Orthorhombic LuInTe3 from first principles

This crystal was derived from ScInS3 (Cmc21) by replacing Sc by Lu, then replacing S by Te.

The geometry is from r2SCAN+D3(BJ) (VASP, 520 eV cutoff) under symmetry constraints. Single-point runs followed with the hybrid HSE06+D3(BJ) (VASP). Values from rev-vdW-DF2 (VASP) follow a separate relaxation.

Computing times, on virtual CPUs of a shared AMD EPYC server
Method | k-points | One run
r2SCAN+D3(BJ) (VASP) | 6×4×6 | not given
r2SCAN+D3(BJ) (GPAW) | 6×4×6 | 13 min on 8 CPUs
rev-vdW-DF2 (VASP) | 6×4×6 | not given
r2SCAN (VASP) | 6×4×6 | not given
HSE06+D3(BJ) (VASP) | 4×2×4 | not given
One run is the wall time to compute the 10-atom cell from scratch, at fixed geometry with those k-points, plus any analysis of its bands, orbitals and charges, which differs between methods. Semilocal runs correct the energies, forces and stresses of HSE06+D3(BJ) (VASP) for a coarse k-mesh, and a single run's time leaves them out.

Spin-orbit coupling is left out of the properties listed below, though the crystal holds Te. The HSE06+D3(BJ) k-mesh is coarse, which can put its gap about 0.05 eV off.

Property | Method and value
Band gap (eV) | r2SCAN+D3(BJ) gives 1.05, HSE06+D3(BJ) gives 1.43, rev-vdW-DF2 gives 0.60
Formation energy (eV/atom) | r2SCAN+D3(BJ) gives −0.980, rev-vdW-DF2 gives −0.766
Volume per atom (Å³) | r2SCAN+D3(BJ) gives 35.01, rev-vdW-DF2 gives 34.80
Harmonic-mean electron mass (m_e) | r2SCAN+D3(BJ) gives 0.312, rev-vdW-DF2 gives 0.304

In r2SCAN+D3(BJ) the gap is direct; the valence edge is mainly Te p; the conduction edge is mainly In s, Lu d and Te p. r2SCAN-L in the program VASP has no result, as it failed a test of convergence.

At 0 K, the machine-learned potential MACE-MPA-0+D3(BJ) finds no imaginary vibration in a supercell of 80 atoms.

The crystal is orthorhombic (Cmc21). Its primitive cell in fractional coordinates:
a, b, c = 4.368, 7.185, 11.366 Å; α, β, γ = 90°, 78.92°, 90°
Te 0.0579 0.2364 0.8843
Te 0.9421 0.7364 0.1157
Te 0.2712 0.7634 0.4575
Te 0.7288 0.2634 0.5425
Te 0.3982 0.192 0.2036
Te 0.6018 0.692 0.7964
Lu 0.1664 0.4926 0.6671
Lu 0.8336 0.9926 0.3329
In 0.3831 0.571 0.2338
In 0.6169 0.071 0.7662